Magnetic moments of Li4Ti3V2O12 (P-3)

The starting structure is that of Na4Ti5O12 (P-3), with the Ti on one of its sites replaced by V, and Na replaced by Li.

Method
VASP relaxed the atoms and the lattice in PBE+U, with PBE PAW potentials (Li_sv, O, Ti_pv, V_pv), a 520 eV cutoff, Gaussian smearing of 0.05 eV, U = 3.25 eV on V d and 5×5×3 k-points along the computed cell's own vectors. r2SCAN was run once at that geometry, with no U, from the same starting spins. The spins are collinear and spin–orbit coupling is left out, so no moment has an orbital part. An atom's moment is the part within a sphere round it, so the atoms' moments needn't add up to the cell's. In a test, such moments on V to Ni lay typically 0.2 to 0.4 μB from measured ordered moments. In a test, a search of spin orders like the one below ended with antiparallel spins for three in four known antiferromagnets, and with parallel ones for seven in eight ferromagnets.

Computing times, on virtual CPUs of a shared server
Method | k-points | Work | Runs | Total CPU time
PBE+U (VASP) | 5×5×3 | 1 cell of 21 atoms, relaxed | 3 | 28 min
r2SCAN (VASP) | 5×5×3 | 1 cell of 21 atoms, fixed geometry | 1 | 34 min
A total includes any relaxation, mostly from another method's geometry, and further runs for band edges, spin states, other properties or references, whose cells and meshes can differ.

A machine-learned potential finds that the relaxed structure, once disturbed, distorts and gains about 6 meV per atom or more. The PBE+U formation energy is against the pure elements, each relaxed by the same method but with no U on V. It includes the fitted corrections of Wang et al. (2021) that the Materials Project uses: −0.687 eV for each O and −1.700 eV for each V. In a test on known compounds, such values lay typically 0.05 eV per atom from measured enthalpies, and over 0.18 in one case of ten. It doesn't show whether the crystal is stable against other compounds.

Results
Property | Method and value
Net spin moment of the 21-atom cell | PBE+U gives 2.00 μB, r2SCAN gives 2.00 μB
Formation energy | PBE+U gives −2.901 eV/atom
Volume | PBE+U gives 10.18 Å³ per atom

In PBE+U the state given has parallel spins, and a gap at the computed k-points. Its spins started with sizes of 0.6 μB on Ti and 3 μB on V. The crystal was first relaxed from a start with parallel spins, and one other pattern of signs was then tried at that geometry. The first state is the one given. The other had antiparallel spins that cancel, and lay 6 meV per atom of V above it. So small a difference leaves the true order open. The relaxation kept the symmetry of the atoms and their starting spins. Any distortions of under 0.02 Å were then averaged out.

Structure
The crystal is trigonal, P-3 (No. 147), with a = 5.116 Å, c = 9.426 Å. These and the sites are of the conventional cell, and the computed one has 21 atoms.

Element | Site | Position | Spin moment in PBE+U (μB) | Spin moment in r2SCAN (μB)
Li | 2d | 2/3, 1/3, 0.4092 | 0.00 | 0.00
Li | 2c | 0, 0, 0.1940 | 0.00 | 0.00
O | 6g | 0.0199, 0.6342, 0.1184 | −0.01 | −0.04
O | 6g | 0.0438, 0.3299, 0.3762 | 0.00 | 0.00
Ti | 1b | 0, 0, 1/2 | 0.00 | 0.01
Ti | 2d | 1/3, 2/3, 0.2799 | 0.01 | 0.02
V | 2d | 2/3, 1/3, 0.0265 | 1.00 | 1.06